CoMoGe2 (P21)

The starting structure is that of CoSi (P2_13), with half of the Co replaced by Mo and Si replaced by Ge in one ordered arrangement.

GPAW relaxed the cell in PBEsol, with GPAW's PBE PAW data sets, plane waves to 650 eV, Gaussian smearing of 0.1 eV. A copy was also relaxed with the machine-learned potential PET-OMat-S.

Computing times, on virtual CPUs of a shared server
Method | k-points | One run
PBEsol (GPAW) | 7×8×7 | 2 min on 8 CPUs
PET-OMat-S | n/a | under 1 s on 1 CPU
One run is the wall time to compute the 8-atom cell from scratch, at fixed geometry with those k-points, plus any analysis of its bands, orbitals and charges, which differs between methods.

The density of states is a broadened average over interpolated bands, and can be 20% or more from the value at the Fermi level itself. The properties listed below are for a state with no moment on Co.

The crystal is monoclinic (P21). Its primitive cell in JSON:
{"lattice_angstrom": [[4.8219, 0.0, -0.0109], [0.0, 4.7219, 0.0], [-0.0107, 0.0, 4.8461]], "species": ["Co", "Co", "Ge", "Ge", "Ge", "Ge", "Mo", "Mo"], "fractional": [[0.6157, 0.635, 0.637], [0.3843, 0.135, 0.363], [0.9015, 0.3426, 0.3641], [0.0985, 0.8426, 0.6359], [0.4181, 0.6574, 0.1761], [0.5819, 0.1574, 0.8239], [0.1048, 0.365, 0.8782], [0.8952, 0.865, 0.1218]]}

Property | Method and value
Formation energy (eV/atom) | PBEsol gives −0.171, PET-OMat-S gives −0.093
Volume per atom (Å³) | PBEsol gives 13.79, PET-OMat-S gives 14.35
Bulk modulus (GPa) | PET-OMat-S gives 158
Density of states at E_F (states/eV per atom) | PBEsol gives 0.87

It has no band gap in PBEsol, and the states at the Fermi level are mainly Co d and Mo d.

At 0 K, PET-OMat-S finds no imaginary vibration in a supercell of 64 atoms.